Relaxed structures: Cd3Hg3Se2Te4

In Cd3Hg3Se2Te4, every Cd atom was replaced by Mg, Zn or Pb. Each began in the structure of Cd3Hg3Se2Te4, and the atoms and the lattice relaxed within its symmetry.

Mg3Hg3Se2Te4 (P3m1), held on the lattice of Cd3Hg3Se2Te4, relaxed in PBEsol:
{"group": "P3m1", "cell": {"a": 4.507, "c": 22.029}, "sites": [["Hg", "1a", 0, 0, 0.0078], ["Hg", "1a", 0, 0, 0.484], ["Hg", "1b", "1/3", "2/3", 0.6594], ["Mg", "1b", "1/3", "2/3", 0.1833], ["Mg", "1c", "2/3", "1/3", 0.3321], ["Mg", "1c", "2/3", "1/3", 0.8355], ["Se", "1a", 0, 0, 0.3618], ["Se", "1c", "2/3", "1/3", 0.2139], ["Te", "1a", 0, 0, 0.8792], ["Te", "1b", "1/3", "2/3", 0.0549], ["Te", "1b", "1/3", "2/3", 0.5312], ["Te", "1c", "2/3", "1/3", 0.7069]]}
